Relaxed structures: RbCaVCl6

In RbCaVCl6, a fraction x of the Cl atoms was replaced by I. Every composition used one cell of 9 atoms with 6 of these sites, and the atoms and the lattice relaxed.

RbCaVCl6 (P312), spin-polarized, relaxed in PBEsol (VASP):
{"group": "P312", "cell": {"a": 6.649, "c": 7.107}, "sites": [["Ca", "1d", "1/3", "2/3", 0.5], ["Cl", "6l", 0.3854, 0.0382, 0.696], ["Rb", "1a", 0, 0, 0], ["V", "1f", "2/3", "1/3", 0.5]]}

RbCaVI2Cl4 (C2), spin-polarized, relaxed in PBEsol (VASP):
{"group": "C2", "cell": {"a": 7.065, "b": 11.557, "c": 7.363, "beta": 97.58}, "sites": [["Ca", "2b", 0, 0.6569, 0.5], ["Cl", "4c", 0.1749, 0.472, 0.6715], ["Cl", "4c", 0.1876, 0.1863, 0.6724], ["I", "4c", 0.2493, 0.8212, 0.762], ["Rb", "2a", 0, 0.0586, 0], ["V", "2b", 0, 0.3256, 0.5]]}

RbCaVI4Cl2 (C2), spin-polarized, relaxed in PBEsol (VASP):
{"group": "C2", "cell": {"a": 6.89, "b": 12.901, "c": 7.77, "beta": 98.31}, "sites": [["Ca", "2b", 0, 0.3234, 0.5], ["Cl", "4c", 0.1777, 0.1681, 0.3477], ["I", "4c", 0.095, 0.5106, 0.2762], ["I", "4c", 0.1031, 0.8073, 0.2697], ["Rb", "2a", 0, 0.0424, 0], ["V", "2b", 0, 0.662, 0.5]]}

RbCaVI5Cl (P1), spin-polarized, relaxed in PBEsol (VASP):
9
Lattice="7.249 -0.2281 -0.1415 -3.8238 6.6515 0.3206 -0.158 0.3149 7.5399" pbc="T T T"
I 4.659 0.378 2.138
I 4.378 4.246 2.23
I 1.197 2.075 2.462
V 3.534 2.19 3.862
Ca -0.188 4.474 3.871
Cl 5.515 2.53 5.109
I 2.238 3.829 5.679
I -0.874 6.731 5.872
Rb -0.299 0.586 7.051

RbCaVI6 (P312), spin-polarized, relaxed in PBEsol (VASP):
{"group": "P312", "cell": {"a": 7.558, "c": 7.967}, "sites": [["Ca", "1d", "1/3", "2/3", 0.5], ["I", "6l", 0.38, 0.0332, 0.7038], ["Rb", "1a", 0, 0, 0], ["V", "1f", "2/3", "1/3", 0.5]]}
